Crystal record: CaScCu2Al2 (P-3m1)

This crystal was modelled from CaScCu2Ga2 (P-3m1) by replacing Ga by Al.

How was it computed?
Our DFT code relaxed the cell in r2SCAN, with our DFT code's soft PAW datasets, plane waves to 500 eV, Gaussian smearing of 0.1 eV. A copy was also relaxed with the hybrid HSE06 (our DFT code).

Computing times, on virtual CPUs of a shared AMD EPYC server
Method | k-points | One run
r2SCAN (our DFT code) | 9×9×5 | 37 s on 1 CPU
LAK (VASP) | 9×9×5 | not given
HSE06 (our DFT code) | 7×7×4 | 46 s on 2 CPUs
HSE12 (our DFT code) | 7×7×4 | 57 s on 2 CPUs
One run is the wall time to compute the 6-atom cell from scratch, at fixed geometry with those k-points, plus any analysis of its bands, orbitals and charges, which differs between methods.

The plasma energy is the unscreened one, from the bands' slopes on the Fermi surface, which was sampled on a fine grid of its own, and not on the k-mesh. It is not the plasmon's energy, which is shifted by transitions between bands. Among metals that have been measured, Drude fits to optical data mostly come within 10% of such values for simple and noble metals. They are up to about 40% lower for transition metals and their compounds, and lower still for strongly correlated ones. The mean over directions is a root mean square. The resistivity is only the part that phonons cause in a perfect, ordered crystal, by the Boltzmann equation with harmonic phonons and no thermal expansion. In tests, half of 74 compounds measured 1.1 to 2 times r2SCAN's value, or 1.2 to 2.1 times PBEsol's, in part from their defects. A quarter measured more, carbides often several times as much, and a few about a third less than was computed. The mean over directions is the inverse of the mean conductivity, and is near a polycrystal's value. HSE06 tends to make a metal's bands too wide and its moments too large, so a GGA is often nearer to measurement.

What does the calculation predict?
Method | Formation energy (eV/atom) | Volume per atom (Å³) | Resistivity from phonons at 300 K (mean over directions), in μΩ cm | Drude plasma energy (mean over directions), in eV
r2SCAN | −0.376 | 19.18 | 18.8 | 4.35
HSE06 | −0.362 | 19.59 | n/a | n/a

It has no band gap in r2SCAN. It has none in HSE06 or HSE12 either.

What is known of its stability?
At 0 K, r2SCAN finds no imaginary vibration in a supercell of 192 atoms.

Where are the atoms?
The crystal is trigonal (P-3m1). Its primitive cell in extended XYZ format, in Å:
6
Lattice="4.3661 0 0 -2.183 3.7811 0 0 0 6.9699" pbc="T T T"
Ca 0 0 0
Sc 0 0 3.485
Cu 0 2.521 2.157
Cu 2.183 1.26 4.812
Al 0 2.521 4.849
Al 2.183 1.26 2.121